Relaxed structures: CoPt6Ni5

In CoPt6Ni5, every Ni atom was replaced by Mn, Fe or Pd. Each began in the structure of CoPt6Ni5, and the atoms and the lattice relaxed within its symmetry.

CoPt6Fe5 (Cmmm), spin-polarized, relaxed in PBEsol (VASP):
{"group": "Cmmm", "cell": {"a": 3.794, "b": 11.38, "c": 7.421}, "sites": [["Co", "2a", 0, 0, 0], ["Fe", "2d", 0, 0, 0.5], ["Fe", "4i", 0, 0.3376, 0], ["Fe", "4j", 0, 0.3318, 0.5], ["Pt", "4l", 0, 0.5, 0.2504], ["Pt", "8n", 0, 0.1664, 0.2478]]}

CoPt6Pd5 (Cmmm), held on the lattice of CoPt6Ni5, spin-polarized, relaxed in PBEsol (VASP):
{"group": "Cmmm", "cell": {"a": 3.782, "b": 11.369, "c": 7.175}, "sites": [["Co", "2a", 0, 0, 0], ["Pd", "2d", 0, 0, 0.5], ["Pd", "4i", 0, 0.3354, 0], ["Pd", "4j", 0, 0.3337, 0.5], ["Pt", "4l", 0, 0.5, 0.2427], ["Pt", "8n", 0, 0.1645, 0.2461]]}
